Au4AgIn (C2/m)

The starting structure is a calculated one from the Alexandria database (agm003736016).

Method
Structure relaxed by r2SCAN in a DFT program. Relaxed separately: PBEsol.

Computing times, on virtual CPUs of a shared AMD EPYC server
Method | k-points | One run
r2SCAN | 10×10×9 | 2.7 min on 1 CPU
PBEsol | 10×10×9 | 1.7 min on 1 CPU
r2SCAN+SOC | 10×10×9 | 1.7 min on 4 CPUs
HSE06 | 8×8×7 | 48 s on 8 CPUs
One run is the wall time to compute the 6-atom cell from scratch, at fixed geometry with those k-points, plus any analysis of its bands, orbitals and charges, which differs between methods.

The plasma energy is the unscreened one, from the bands' slopes on the Fermi surface, which was sampled on a fine grid of its own, and not on the k-mesh. It is not the plasmon's energy, which is shifted by transitions between bands. Among metals that have been measured, Drude fits to optical data mostly come within 10% of such values for simple and noble metals. They are up to about 40% lower for transition metals and their compounds, and lower still for strongly correlated ones. The mean over directions is a root mean square. Spin-orbit coupling can matter with Au: in tests on metals with 5d elements, it lowered the plasma energy by 5% typically and 17% at most. The resistivity is only the part that phonons cause in a perfect, ordered crystal, by the Boltzmann equation with harmonic phonons and no thermal expansion. In tests, half of 74 compounds measured 1.1 to 2 times r2SCAN's value, or 1.2 to 2.1 times PBEsol's, in part from their defects. A quarter measured more, carbides often several times as much, and a few about a third less than was computed. Spin-orbit coupling is left out, and can matter with Au: in tests with Ta, W, Re, Ir and Pt, leaving it out put the resistivity 4 to 36% low. The mean over directions is the inverse of the mean conductivity, and is near a polycrystal's value.

Structure
data_Au4AgIn
_symmetry_space_group_name_H-M 'C2/m'
_symmetry_Int_Tables_number 12
_cell_length_a 5.047
_cell_length_b 8.94
_cell_length_c 5.032
_cell_angle_alpha 90
_cell_angle_beta 107.27
_cell_angle_gamma 90
loop_
_atom_site_label
_atom_site_fract_x
_atom_site_fract_y
_atom_site_fract_z
Ag1 0 0 0
In1 0 0.5 0.5
Au1 0 0.334 0
Au2 0 0.1652 0.5

Stability
At 0 K, r2SCAN finds no imaginary vibration in a supercell of 48 atoms.

Properties
Method | Formation energy (eV/atom) | Volume per atom (Å³) | Resistivity from phonons at 300 K (mean over directions), in μΩ cm | Drude plasma energy (mean over directions), in eV
r2SCAN | −0.116 | 18.07 | 8.34 | 8.02
PBEsol | −0.107 | 17.54 | 7.25 | 7.76

It has no band gap in r2SCAN. It has none in HSE06 either.